Ba2TeS5 (Cmm2)

Ba2TeS5 was modelled from BaTe3 (P-421m) by replacing 83.3% of the Te by S in an ordered pattern.

Structure relaxed by PBEsol in the program VASP. Also run on that structure: the hybrid PBEsol0 (PySCF). Relaxed separately: r2SCAN (VASP).

Computing times, on virtual CPUs of a shared server
Method | k-points | One run
PBEsol (VASP) | 3×3×6 | not given
r2SCAN (VASP) | 3×3×6 | not given
PBEsol0 (PySCF) | 2×2×3 | 12 min on 1 CPU
One run is the wall time to compute the 8-atom cell from scratch, at fixed geometry with those k-points, plus any analysis of its bands, orbitals and charges, which differs between methods.

The PBEsol0 k-mesh misses a band edge, which was reached by a step of 0.15 eV along the PBEsol bands. Spin-orbit coupling is left out of the properties listed below, though the crystal holds Te. The formation energy's elemental references include the S8 molecule.

data_Ba2TeS5
_symmetry_space_group_name_H-M 'Cmm2'
_symmetry_Int_Tables_number 35
_cell_length_a 9.873
_cell_length_b 10.01
_cell_length_c 3.995
_cell_angle_alpha 90
_cell_angle_beta 90
_cell_angle_gamma 90
loop_
_atom_site_label
_atom_site_fract_x
_atom_site_fract_y
_atom_site_fract_z
S1 0.1779 0 0.4812
S2 0 0.3068 0.4936
S3 0 0 0.1977
Te1 0 0.5 0.8672
Ba1 0.25 0.25 0.9927

At 0 K, PBEsol finds no imaginary vibration at the zone centre.

Property | Method and value
Band gap (eV) | PBEsol gives 0.97, PBEsol0 gives 2.54, r2SCAN gives 1.42
Formation energy (eV/atom) | PBEsol gives −1.144
Volume per atom (Å³) | PBEsol gives 24.68, r2SCAN gives 26.47
Bulk modulus (GPa) | PBEsol gives 41
Harmonic-mean electron mass (m_e) | PBEsol gives 0.427
Harmonic-mean hole mass (m_e) | PBEsol gives 0.73
Shear modulus (GPa) | PBEsol gives 29
Debye temperature from elasticity (K) | PBEsol gives 278

In PBEsol the gap is indirect; the valence edge is mainly S p; the conduction edge is mainly S p and Te p. The machine-learned potential SevenNet-0 has no result, as it relaxes the crystal to another structure.